Computed properties of Mn3B (Cmcm)

Mn3B was built from Re3B (Cmcm) by replacing Re by Mn.

How was it computed?
PBE: plane-wave DFT, gave the structure
MACE-MPA-0: machine-learned potential, relaxed for itself

Computing times, on virtual CPUs of a shared Intel Xeon (Granite Rapids) server
Method | k-points | One run
PBE | 13×13×5 | 97 s on 1 CPU
MACE-MPA-0 | n/a | under 1 s on 1 CPU
One run is the wall time to compute the 8-atom cell from scratch, at fixed geometry with those k-points, plus any analysis of its bands, orbitals and charges, which differs between methods.

The density of states is a broadened average over interpolated bands, and can be 20% or more from the value at the Fermi level itself. The properties listed below are for a state without spin. Of similar compositions that were left so, about one in seven turned out to have a magnetic state that lies lower, so the missing moment may come from the set-up. The formation energy's elemental references include antiferromagnetic fcc Mn.

Where are the atoms?
The crystal is orthorhombic (Cmcm). Its primitive cell in fractional coordinates:
a, b, c = 4.352, 4.352, 6.623 Å; α, β, γ = 90°, 90°, 143.57°
B 0.7364 0.2636 0.75
B 0.2636 0.7364 0.25
Mn 0.1353 0.8647 0.9499
Mn 0.8647 0.1353 0.0501
Mn 0.5678 0.4322 0.25
Mn 0.4322 0.5678 0.75
Mn 0.1353 0.8647 0.5501
Mn 0.8647 0.1353 0.4499

What is known of its stability?
At 0 K, PBE finds no imaginary vibration at the zone centre.

What does the calculation predict?
Property | PBE | MACE-MPA-0
Formation energy (eV/atom) | −0.304 | −0.336
Volume per atom (Å³) | 9.31 | 9.52
Bulk modulus (GPa) | 300 | 225
Density of states at E_F (states/eV per atom) | 1.12 | n/a
Shear modulus (GPa) | 155 | 131
Debye temperature from elasticity (K) | 702 | 646
Highest phonon at Γ (cm⁻¹) | 641 | 520

It has no band gap in PBE, and the states at the Fermi level are mainly Mn d.